Cubic Ti2CrRu from first principles

This crystal was modelled from Ta2CrRu (Fm-3m) by replacing Ta by Ti.

VASP relaxed the cell in r2SCAN, with PBE PAW potentials (Ti_sv, Cr, Ru_pv), a 450 eV cutoff, Gaussian smearing of 0.1 eV. A copy was also relaxed with PBEsol (Quantum ESPRESSO) and the machine-learned potential SevenNet-l3i5.

Computing times, on virtual CPUs of a shared Intel Xeon server
Method | k-points | One run
r2SCAN (VASP) | 11×11×11 | not given
r2SCAN (GPAW) | 11×11×11 | 2.3 min on 6 CPUs
PBEsol (Quantum ESPRESSO) | 11×11×11 | not given
r2SCAN+SOC (VASP) | 11×11×11 | not given
TM (VASP) | 11×11×11 | not given
rSCAN (VASP) | 11×11×11 | not given
RPA@PBEsol (VASP) | n/a | not given
SevenNet-l3i5 | n/a | under 1 s on 1 CPU
One run is the wall time to compute the 4-atom cell from scratch, at fixed geometry with those k-points, plus any analysis of its bands, orbitals and charges, which differs between methods. The RPA's time for a cell covers about twenty starts of its program, on the primitive cell and several k-meshes, which count as one run.

r2SCAN tends to overstate a metal's moments. The Fermi velocity is from interpolated bands, which at times puts it 10 to 20% too low. The density of states is a broadened average over interpolated bands, and can be 20% or more from the value at the Fermi level itself. Bulk Ti2CrRu was computed with parallel spins. At its relaxed geometry under PBEsol, one antiparallel start ends within 15 meV per magnetic atom, so the true order is left open. That test may not hold for r2SCAN, which finds much larger moments.

data_Ti2CrRu
_symmetry_space_group_name_H-M 'Fm-3m'
_symmetry_Int_Tables_number 225
_cell_length_a 6.164
_cell_length_b 6.164
_cell_length_c 6.164
_cell_angle_alpha 90
_cell_angle_beta 90
_cell_angle_gamma 90
loop_
_atom_site_label
_atom_site_fract_x
_atom_site_fract_y
_atom_site_fract_z
Cr1 0 0 0
Ru1 0 0 0.5
Ti1 0.25 0.25 0.25

Property | r2SCAN | PBEsol | SevenNet-l3i5
Formation energy (eV/atom) | −0.387 | −0.329 | −0.439
Spin moment per atom (μB) | 0.44 | 0.35 | n/a
Volume per atom (Å³) | 14.64 | 13.92 | 14.47
Bulk modulus (GPa) | n/a | n/a | 190
Density of states at E_F (states/eV per atom) | 0.79 | 1.07 | n/a
Mean Fermi velocity (10⁵ m/s) | 3.5 | 3.5 | n/a

It has no band gap in r2SCAN, and the states at the Fermi level are mainly Ti d and Cr d. LDA in the program GPAW disagrees on the spin moment per atom, giving 0.00 μB.

At 0 K, SevenNet-l3i5 finds no imaginary vibration in a supercell of 32 atoms. The RPA's numerical error is about 5 meV per atom in a crystal with a clear gap and 15 in one without (40 in a magnetic metal), or at times three times that, so it doesn't resolve smaller differences. Its formation energies count from magnetic elements whose own energies can be 0.1 to 0.2 eV per atom off. In RPA@PBEsol (VASP), at the r2SCAN geometry and so with some strain energy, this crystal's formation energy from the elements is −0.338 eV/atom.